Relaxed structures: TaRh3

Shear strain was applied to TaRh3 between [110] and [001]. The strain is the decrease of the right angle between them, in hundredths of a radian. Only the atoms relaxed in the strained cells.

TaRh3 (Pm-3m), relaxed in rSCAN (GPAW):
{"group": "Pm-3m", "cell": {"a": 3.873}, "sites": [["Rh", "3c", 0, 0.5, 0.5], ["Ta", "1a", 0, 0, 0]]}

TaRh3 (Pm-3m), +2.25% shear strain between [110] and [001], relaxed in r2SCAN (our DFT code):
{"group": "C2/m", "cell": {"a": 5.465, "b": 5.464, "c": 3.864, "beta": 91.29}, "sites": [["Rh", "2b", 0, 0.5, 0], ["Rh", "4f", 0.25, 0.25, 0.5], ["Ta", "2a", 0, 0, 0]]}

TaRh3 (Pm-3m), +2.25% shear strain between [110] and [001], relaxed in PBEsol (our DFT code):
{"group": "C2/m", "cell": {"a": 5.439, "b": 5.439, "c": 3.846, "beta": 91.29}, "sites": [["Rh", "2b", 0, 0.5, 0], ["Rh", "4f", 0.25, 0.25, 0.5], ["Ta", "2a", 0, 0, 0]]}

TaRh3 (Pm-3m), +2.25% shear strain between [110] and [001], relaxed in TM (VASP):
{"group": "C2/m", "cell": {"a": 5.465, "b": 5.465, "c": 3.864, "beta": 91.29}, "sites": [["Rh", "2b", 0, 0.5, 0], ["Rh", "4f", 0.25, 0.25, 0.5], ["Ta", "2a", 0, 0, 0]]}

TaRh3 (Pm-3m), +2.25% shear strain between [110] and [001], relaxed in rSCAN (GPAW):
{"group": "C2/m", "cell": {"a": 5.478, "b": 5.478, "c": 3.874, "beta": 91.29}, "sites": [["Rh", "2b", 0, 0.5, 0], ["Rh", "4f", 0.25, 0.25, 0.5], ["Ta", "2a", 0, 0, 0]]}

TaRh3 (Pm-3m), +2.25% shear strain between [110] and [001], relaxed in HSE06 (our DFT code):
{"group": "C2/m", "cell": {"a": 5.442, "b": 5.442, "c": 3.848, "beta": 91.29}, "sites": [["Rh", "2b", 0, 0.5, 0], ["Rh", "4f", 0.25, 0.25, 0.5], ["Ta", "2a", 0, 0, 0]]}

TaRh3 (Pm-3m), +4.5% shear strain between [110] and [001], relaxed in r2SCAN (our DFT code):
{"group": "C2/m", "cell": {"a": 5.466, "b": 5.464, "c": 3.865, "beta": 92.58}, "sites": [["Rh", "2b", 0, 0.5, 0], ["Rh", "4f", 0.25, 0.25, 0.5], ["Ta", "2a", 0, 0, 0]]}

TaRh3 (Pm-3m), +4.5% shear strain between [110] and [001], relaxed in PBEsol (our DFT code):
{"group": "C2/m", "cell": {"a": 5.441, "b": 5.439, "c": 3.847, "beta": 92.58}, "sites": [["Rh", "2b", 0, 0.5, 0], ["Rh", "4f", 0.25, 0.25, 0.5], ["Ta", "2a", 0, 0, 0]]}

TaRh3 (Pm-3m), +4.5% shear strain between [110] and [001], relaxed in TM (VASP):
{"group": "C2/m", "cell": {"a": 5.466, "b": 5.465, "c": 3.865, "beta": 92.58}, "sites": [["Rh", "2b", 0, 0.5, 0], ["Rh", "4f", 0.25, 0.25, 0.5], ["Ta", "2a", 0, 0, 0]]}

TaRh3 (Pm-3m), +4.5% shear strain between [110] and [001], relaxed in rSCAN (GPAW):
{"group": "C2/m", "cell": {"a": 5.479, "b": 5.478, "c": 3.874, "beta": 92.58}, "sites": [["Rh", "2b", 0, 0.5, 0], ["Rh", "4f", 0.25, 0.25, 0.5], ["Ta", "2a", 0, 0, 0]]}

TaRh3 (Pm-3m), +4.5% shear strain between [110] and [001], relaxed in HSE06 (our DFT code):
{"group": "C2/m", "cell": {"a": 5.443, "b": 5.442, "c": 3.849, "beta": 92.58}, "sites": [["Rh", "2b", 0, 0.5, 0], ["Rh", "4f", 0.25, 0.25, 0.5], ["Ta", "2a", 0, 0, 0]]}

TaRh3 (Pm-3m), +6.75% shear strain between [110] and [001], relaxed in r2SCAN (our DFT code):
{"group": "C2/m", "cell": {"a": 5.467, "b": 5.464, "c": 3.866, "beta": 93.87}, "sites": [["Rh", "2b", 0, 0.5, 0], ["Rh", "4f", 0.25, 0.25, 0.5], ["Ta", "2a", 0, 0, 0]]}

TaRh3 (Pm-3m), +6.75% shear strain between [110] and [001], relaxed in PBEsol (our DFT code):
{"group": "C2/m", "cell": {"a": 5.442, "b": 5.439, "c": 3.848, "beta": 93.87}, "sites": [["Rh", "2b", 0, 0.5, 0], ["Rh", "4f", 0.25, 0.25, 0.5], ["Ta", "2a", 0, 0, 0]]}

TaRh3 (Pm-3m), +6.75% shear strain between [110] and [001], relaxed in optB88-vdW (VASP):
{"group": "C2/m", "cell": {"a": 5.506, "b": 5.503, "c": 3.893, "beta": 93.87}, "sites": [["Rh", "2b", 0, 0.5, 0], ["Rh", "4f", 0.25, 0.25, 0.5], ["Ta", "2a", 0, 0, 0]]}

TaRh3 (Pm-3m), +6.75% shear strain between [110] and [001], relaxed in TM (VASP):
{"group": "C2/m", "cell": {"a": 5.468, "b": 5.465, "c": 3.866, "beta": 93.87}, "sites": [["Rh", "2b", 0, 0.5, 0], ["Rh", "4f", 0.25, 0.25, 0.5], ["Ta", "2a", 0, 0, 0]]}

TaRh3 (Pm-3m), +6.75% shear strain between [110] and [001], relaxed in rSCAN (GPAW):
{"group": "C2/m", "cell": {"a": 5.481, "b": 5.478, "c": 3.876, "beta": 93.87}, "sites": [["Rh", "2b", 0, 0.5, 0], ["Rh", "4f", 0.25, 0.25, 0.5], ["Ta", "2a", 0, 0, 0]]}

TaRh3 (Pm-3m), +6.75% shear strain between [110] and [001], relaxed in HSE06 (our DFT code):
{"group": "C2/m", "cell": {"a": 5.445, "b": 5.442, "c": 3.85, "beta": 93.87}, "sites": [["Rh", "2b", 0, 0.5, 0], ["Rh", "4f", 0.25, 0.25, 0.5], ["Ta", "2a", 0, 0, 0]]}
